Relaxed structures: PtPdTe4

Biaxial strain was applied to PtPdTe4 in the (001) plane. Positive strain is tensile. Indices refer to the conventional cell of the ordered crystal (P2/m). On the hexagonal axes of the simpler crystal in which Pd and Pt aren't told apart, (001) is of the type {10-10}. The atoms and the rest of the lattice relaxed, so that the only stress is the imposed one.

PtPdTe4 (P2/m), -1% biaxial strain in the (001) plane, relaxed in PBEsol (VASP):
{"group": "P2/m", "cell": {"a": 5.061, "b": 4.001, "c": 7.054, "beta": 90.67}, "sites": [["Pd", "1a", 0, 0, 0], ["Pt", "1f", 0, 0.5, 0.5], ["Te", "2m", 0.2694, 0, 0.3365], ["Te", "2n", 0.2633, 0.5, 0.8323]]}

PtPdTe4 (P2/m), +1% biaxial strain in the (001) plane, relaxed in PBEsol (VASP):
{"group": "P2/m", "cell": {"a": 5.163, "b": 4.082, "c": 6.946, "beta": 90.22}, "sites": [["Pd", "1a", 0, 0, 0], ["Pt", "1f", 0, 0.5, 0.5], ["Te", "2m", 0.2653, 0, 0.6626], ["Te", "2n", 0.2593, 0.5, 0.1667]]}

PtPdTe4 (P2/m), +2% biaxial strain in the (001) plane, relaxed in PBEsol (VASP):
{"group": "P2/m", "cell": {"a": 5.214, "b": 4.123, "c": 6.895, "beta": 90.73}, "sites": [["Pd", "1a", 0, 0, 0], ["Pt", "1f", 0, 0.5, 0.5], ["Te", "2m", 0.2633, 0, 0.6626], ["Te", "2n", 0.2572, 0.5, 0.1666]]}

PtPdTe4 (P2/m), +2% biaxial strain in the (001) plane, other dimensions held, relaxed in PBEsol (VASP):
{"group": "P2/m", "cell": {"a": 5.214, "b": 4.123, "c": 6.998, "beta": 90.21}, "sites": [["Pd", "1a", 0, 0, 0], ["Pt", "1f", 0, 0.5, 0.5], ["Te", "2m", 0.261, 0, 0.3392], ["Te", "2n", 0.2544, 0.5, 0.8343]]}
